Orthorhombic Lu3La3Ga2O10 from first principles

This crystal was derived from Eu3La3Ga2O10 (Fmm2; itself made from Eu3AlO5 by substitution) by replacing Eu by Lu.

Structure relaxed by PBEsol in a DFT program. Also run on that structure: the hybrid HSE06. Relaxed separately: the machine-learned potential MACE-MPA-0 and r2SCAN.

Computing times, on virtual CPUs of a shared Intel Xeon (Granite Rapids) server
Method | k-points | One run
PBEsol | 6×6×6 | 2 min on 2 CPUs
r2SCAN | 6×6×6 | 1.7 min on 4 CPUs
HSE06 | 3×3×3 | 3.5 min on 4 CPUs
MACE-MPA-0 | n/a | under 1 s on 1 CPU
One run is the wall time to compute the 18-atom cell from scratch, at fixed geometry with those k-points, plus any analysis of its bands, orbitals and charges, which differs between methods.

A machine-learned potential finds that this structure, once disturbed, distorts and gains at least 132 meV per atom. The HSE06 k-mesh misses a band edge, which was reached by a step of 0.31 eV along the PBEsol bands.

data_Lu3La3Ga2O10
_symmetry_space_group_name_H-M 'Fmm2'
_symmetry_Int_Tables_number 42
_cell_length_a 8.925
_cell_length_b 11.245
_cell_length_c 9.93
_cell_angle_alpha 90
_cell_angle_beta 90
_cell_angle_gamma 90
loop_
_atom_site_label
_atom_site_fract_x
_atom_site_fract_y
_atom_site_fract_z
O1 0.2514 0 0.2201
O2 0 0.3661 0.3938
O3 0 0.1171 0.1523
O4 0.16 0.1268 0.4462
Ga1 0 0.2677 0.0428
La1 0.25 0.25 0.2791
La2 0 0 0.688
Lu1 0 0 0.3228
Lu2 0.1669 0 0.0142

Ga has 4 O at 2.01 to 2.11 Å.

Property | PBEsol | HSE06 | MACE-MPA-0 | r2SCAN
Band gap (eV) | 0.71 | 1.42 | n/a | 0.95
Formation energy (eV/atom) | −2.806 | n/a | −2.921 | −2.995
Volume per atom (Å³) | 13.84 | n/a | 14.24 | 14.08
Harmonic-mean electron mass (m_e) | 1.208 | n/a | n/a | 1.243
Harmonic-mean hole mass (m_e) | 0.96 | n/a | n/a | 0.98

In PBEsol the gap is indirect; the valence edge is mainly O p and Ga s.

At 0 K, MACE-MPA-0 finds it unstable, with imaginary vibration at the zone centre (down to 166i cm⁻¹).